Relaxed structures: K2Li2HfSe4

In K2Li2HfSe4, every Se atom was replaced by S or Te. Each began in the structure of K2Li2HfSe4, and the atoms and the lattice relaxed within its symmetry.

K2Li2HfSe4 (C2/m), relaxed in PBEsol (our DFT code):
{"group": "C2/m", "cell": {"a": 14.833, "b": 3.988, "c": 7.615, "beta": 110.04}, "sites": [["Hf", "2a", 0, 0, 0], ["K", "4i", 0.1381, 0, 0.5627], ["Li", "4i", 0.1803, 0.5, 0.9823], ["Se", "4i", 0.013, 0.5, 0.768], ["Se", "4i", 0.19, 0, 0.1758]]}

K2Li2HfSe4 (C2/m), relaxed in SCAN (VASP):
{"group": "C2/m", "cell": {"a": 14.923, "b": 4.014, "c": 7.678, "beta": 110.3}, "sites": [["Hf", "2a", 0, 0, 0], ["K", "4i", 0.1378, 0, 0.5616], ["Li", "4i", 0.181, 0.5, 0.9835], ["Se", "4i", 0.0134, 0.5, 0.7709], ["Se", "4i", 0.1897, 0, 0.1742]]}

K2Li2HfSe4 (C2/m), relaxed in HISS (our DFT code):
{"group": "C2/m", "cell": {"a": 14.967, "b": 4.023, "c": 7.724, "beta": 110.38}, "sites": [["Hf", "2a", 0, 0, 0], ["K", "4i", 0.1389, 0, 0.5603], ["Li", "4i", 0.1815, 0.5, 0.984], ["Se", "4i", 0.0138, 0.5, 0.7721], ["Se", "4i", 0.1896, 0, 0.1725]]}

K2Li2HfS4 (C2/m), relaxed in PBEsol (our DFT code):
{"group": "C2/m", "cell": {"a": 14.211, "b": 3.826, "c": 7.311, "beta": 109.99}, "sites": [["Hf", "2a", 0, 0, 0], ["K", "4i", 0.1379, 0, 0.5607], ["Li", "4i", 0.1803, 0.5, 0.9825], ["S", "4i", 0.0139, 0.5, 0.7725], ["S", "4i", 0.1892, 0, 0.1696]]}

K2Li2HfS4 (C2/m), relaxed in r2SCAN (our DFT code):
{"group": "C2/m", "cell": {"a": 14.333, "b": 3.863, "c": 7.392, "beta": 110.15}, "sites": [["Hf", "2a", 0, 0, 0], ["K", "4i", 0.1378, 0, 0.5599], ["Li", "4i", 0.1809, 0.5, 0.9838], ["S", "4i", 0.0145, 0.5, 0.7746], ["S", "4i", 0.189, 0, 0.1679]]}

K2Li2HfS4 (C2/m), relaxed in SCAN (VASP):
{"group": "C2/m", "cell": {"a": 14.265, "b": 3.847, "c": 7.36, "beta": 109.98}, "sites": [["Hf", "2a", 0, 0, 0], ["K", "4i", 0.1373, 0, 0.5596], ["Li", "4i", 0.1815, 0.5, 0.9848], ["S", "4i", 0.0154, 0.5, 0.776], ["S", "4i", 0.1887, 0, 0.1695]]}

K2Li2HfS4 (C2/m), relaxed in HISS (our DFT code):
{"group": "C2/m", "cell": {"a": 14.319, "b": 3.855, "c": 7.402, "beta": 110.28}, "sites": [["Hf", "2a", 0, 0, 0], ["K", "4i", 0.1387, 0, 0.5593], ["Li", "4i", 0.1814, 0.5, 0.9839], ["S", "4i", 0.0145, 0.5, 0.7759], ["S", "4i", 0.1887, 0, 0.1667]]}

K2Li2HfTe4 (C2/m), relaxed in PBEsol (our DFT code):
{"group": "C2/m", "cell": {"a": 15.94, "b": 4.27, "c": 8.162, "beta": 110.23}, "sites": [["Hf", "2a", 0, 0, 0], ["K", "4i", 0.138, 0, 0.5662], ["Li", "4i", 0.1814, 0.5, 0.9812], ["Te", "4i", 0.0118, 0.5, 0.7639], ["Te", "4i", 0.191, 0, 0.1838]]}

K2Li2HfTe4 (C2/m), relaxed in r2SCAN (our DFT code):
{"group": "C2/m", "cell": {"a": 16.141, "b": 4.334, "c": 8.288, "beta": 110.64}, "sites": [["Hf", "2a", 0, 0, 0], ["K", "4i", 0.138, 0, 0.5634], ["Li", "4i", 0.1824, 0.5, 0.9836], ["Te", "4i", 0.0126, 0.5, 0.7671], ["Te", "4i", 0.1913, 0, 0.182]]}

K2Li2HfTe4 (C2/m), relaxed in SCAN (VASP):
{"group": "C2/m", "cell": {"a": 16.095, "b": 4.321, "c": 8.262, "beta": 110.63}, "sites": [["Hf", "2a", 0, 0, 0], ["K", "4i", 0.1377, 0, 0.5635], ["Li", "4i", 0.1826, 0.5, 0.9833], ["Te", "4i", 0.0124, 0.5, 0.7675], ["Te", "4i", 0.1909, 0, 0.1824]]}

K2Li2HfTe4 (C2/m), relaxed in HISS (our DFT code):
{"group": "C2/m", "cell": {"a": 16.133, "b": 4.323, "c": 8.31, "beta": 110.65}, "sites": [["Hf", "2a", 0, 0, 0], ["K", "4i", 0.1392, 0, 0.5622], ["Li", "4i", 0.1829, 0.5, 0.9835], ["Te", "4i", 0.0129, 0.5, 0.7689], ["Te", "4i", 0.1906, 0, 0.1801]]}

K2Li2HfS4 (C2/m), held on the lattice of K2Li2HfSe4, relaxed in HSE06 (our DFT code):
{"group": "C2/m", "cell": {"a": 14.981, "b": 4.032, "c": 7.738, "beta": 110.28}, "sites": [["Hf", "2a", 0, 0, 0], ["K", "4i", 0.1391, 0, 0.5584], ["Li", "4i", 0.1776, 0.5, 0.9886], ["S", "4i", 0.0139, 0.5, 0.7871], ["S", "4i", 0.1835, 0, 0.1566]]}

K2Li2HfS4 (C2/m), held on the lattice of K2Li2HfSe4, relaxed in PBEsol (our DFT code):
{"group": "C2/m", "cell": {"a": 14.833, "b": 3.988, "c": 7.615, "beta": 110.03}, "sites": [["Hf", "2a", 0, 0, 0], ["K", "4i", 0.1383, 0, 0.5586], ["Li", "4i", 0.1778, 0.5, 0.9856], ["S", "4i", 0.0134, 0.5, 0.7839], ["S", "4i", 0.184, 0, 0.1591]]}

K2Li2HfS4 (C2/m), held on the lattice of K2Li2HfSe4, relaxed in r2SCAN (our DFT code):
{"group": "C2/m", "cell": {"a": 14.971, "b": 4.03, "c": 7.705, "beta": 110.32}, "sites": [["Hf", "2a", 0, 0, 0], ["K", "4i", 0.1381, 0, 0.5581], ["Li", "4i", 0.178, 0.5, 0.9873], ["S", "4i", 0.0137, 0.5, 0.7854], ["S", "4i", 0.1838, 0, 0.1576]]}

K2Li2HfS4 (C2/m), held on the lattice of K2Li2HfSe4, relaxed in SCAN (VASP):
{"group": "C2/m", "cell": {"a": 14.923, "b": 4.014, "c": 7.678, "beta": 110.3}, "sites": [["Hf", "2a", 0, 0, 0], ["K", "4i", 0.1379, 0, 0.5574], ["Li", "4i", 0.1781, 0.5, 0.9859], ["S", "4i", 0.0133, 0.5, 0.7857], ["S", "4i", 0.1832, 0, 0.1565]]}

K2Li2HfS4 (C2/m), held on the lattice of K2Li2HfSe4, relaxed in HISS (our DFT code):
{"group": "C2/m", "cell": {"a": 14.967, "b": 4.023, "c": 7.724, "beta": 110.38}, "sites": [["Hf", "2a", 0, 0, 0], ["K", "4i", 0.1392, 0, 0.5574], ["Li", "4i", 0.1782, 0.5, 0.988], ["S", "4i", 0.0138, 0.5, 0.7874], ["S", "4i", 0.1833, 0, 0.1562]]}
